Relaxed structures: Cu3SbS4

In Cu3SbS4, one Sb atom in 4 was replaced by Se, Pd or Ta. All runs used one cell of 32 atoms, in which the atoms and the lattice relaxed.

Se substituting for Sb in Cu3SbS4 (I-42m), 1 in 4, relaxed in r2SCAN:
{"group": "I-4m2", "cell": {"a": 7.588, "c": 21.4}, "sites": [["Cu", "4e", 0, 0, 0.2501], ["Cu", "4f", 0, 0.5, 0.0008], ["Cu", "16j", 0.2453, 0.2498, 0.3762], ["S", "8i", 0, 0.2376, 0.1843], ["S", "8i", 0, 0.2379, 0.6834], ["S", "8i", 0, 0.2615, 0.9338], ["S", "8i", 0, 0.2656, 0.4348], ["Sb", "2a", 0, 0, 0], ["Sb", "2c", 0, 0.5, 0.25], ["Sb", "2d", 0, 0.5, 0.75], ["Se", "2b", 0, 0, 0.5]]}

Se substituting for Sb in Cu3SbS4 (I-42m), 1 in 4, relaxed in PBEsol:
{"group": "I-4m2", "cell": {"a": 7.538, "c": 21.187}, "sites": [["Cu", "4e", 0, 0, 0.2497], ["Cu", "4f", 0, 0.5, 0.0003], ["Cu", "16j", 0.2463, 0.2495, 0.376], ["S", "8i", 0, 0.2324, 0.6827], ["S", "8i", 0, 0.2333, 0.1827], ["S", "8i", 0, 0.2662, 0.9328], ["S", "8i", 0, 0.2671, 0.4345], ["Sb", "2a", 0, 0, 0], ["Sb", "2c", 0, 0.5, 0.25], ["Sb", "2d", 0, 0.5, 0.75], ["Se", "2b", 0, 0, 0.5]]}

Pd substituting for Sb in Cu3SbS4 (I-42m), 1 in 4, relaxed in r2SCAN:
{"group": "I-4m2", "cell": {"a": 7.565, "c": 21.219}, "sites": [["Cu", "4e", 0, 0, 0.2499], ["Cu", "4f", 0, 0.5, 0.0041], ["Cu", "16j", 0.2412, 0.2514, 0.3776], ["Pd", "2b", 0, 0, 0.5], ["S", "8i", 0, 0.2371, 0.6828], ["S", "8i", 0, 0.2374, 0.183], ["S", "8i", 0, 0.2549, 0.4384], ["S", "8i", 0, 0.2632, 0.9344], ["Sb", "2a", 0, 0, 0], ["Sb", "2c", 0, 0.5, 0.25], ["Sb", "2d", 0, 0.5, 0.75]]}

Pd substituting for Sb in Cu3SbS4 (I-42m), 1 in 4, relaxed in PBEsol:
{"group": "I-4m2", "cell": {"a": 7.5, "c": 21.069}, "sites": [["Cu", "4e", 0, 0, 0.2492], ["Cu", "4f", 0, 0.5, 0.0041], ["Cu", "16j", 0.2432, 0.2506, 0.3775], ["Pd", "2b", 0, 0, 0.5], ["S", "8i", 0, 0.2321, 0.6823], ["S", "8i", 0, 0.2333, 0.1813], ["S", "8i", 0, 0.2541, 0.438], ["S", "8i", 0, 0.2689, 0.9339], ["Sb", "2a", 0, 0, 0], ["Sb", "2c", 0, 0.5, 0.25], ["Sb", "2d", 0, 0.5, 0.75]]}

Ta substituting for Sb in Cu3SbS4 (I-42m), 1 in 4, relaxed in r2SCAN:
{"group": "I-4m2", "cell": {"a": 7.583, "c": 21.352}, "sites": [["Cu", "4e", 0, 0, 0.2484], ["Cu", "4f", 0, 0.5, 0.501], ["Cu", "16j", 0.2481, 0.2491, 0.6243], ["S", "8i", 0, 0.2368, 0.6849], ["S", "8i", 0, 0.2414, 0.1829], ["S", "8i", 0, 0.2501, 0.4381], ["S", "8i", 0, 0.2614, 0.9341], ["Sb", "2a", 0, 0, 0], ["Sb", "2c", 0, 0.5, 0.25], ["Sb", "2d", 0, 0.5, 0.75], ["Ta", "2b", 0, 0, 0.5]]}

Ta substituting for Sb in Cu3SbS4 (I-42m), 1 in 4, relaxed in PBEsol:
{"group": "I-4m2", "cell": {"a": 7.526, "c": 21.156}, "sites": [["Cu", "4e", 0, 0, 0.248], ["Cu", "4f", 0, 0.5, 0.5007], ["Cu", "16j", 0.2477, 0.2488, 0.6242], ["S", "8i", 0, 0.2322, 0.6842], ["S", "8i", 0, 0.2377, 0.1817], ["S", "8i", 0, 0.2523, 0.4378], ["S", "8i", 0, 0.2653, 0.9333], ["Sb", "2a", 0, 0, 0], ["Sb", "2c", 0, 0.5, 0.25], ["Sb", "2d", 0, 0.5, 0.75], ["Ta", "2b", 0, 0, 0.5]]}
